Relaxed structures: Zn2SeTe

In Zn2SeTe, one Te atom in 9 was replaced by P, Br or I. All runs used one cell of 36 atoms, in which the atoms and the lattice relaxed.

Br substituting for Te in Zn2SeTe (P3m1), 1 in 9, relaxed in PBEsol:
{"group": "R3m", "cell": {"a": 12.448, "c": 20.325}, "sites": [["Br", "3a", 0, 0, 0.7943], ["Se", "9b", 0.1096, 0.5548, 0.2942], ["Se", "9b", 0.1107, 0.2214, 0.9597], ["Se", "9b", 0.1109, 0.2219, 0.2921], ["Te", "3a", 0, 0, 0.1244], ["Te", "3a", 0, 0, 0.4577], ["Te", "18c", 0.0019, 0.3334, 0.4575], ["Zn", "3a", 0, 0, 0.3269], ["Zn", "3a", 0, 0, 0.6515], ["Zn", "3a", 0, 0, 0.9952], ["Zn", "9b", 0.1053, 0.5527, 0.5074], ["Zn", "9b", 0.1104, 0.2209, 0.5073], ["Zn", "9b", 0.1109, 0.5554, 0.8386], ["Zn", "18c", 0.0012, 0.3345, 0.9939]]}
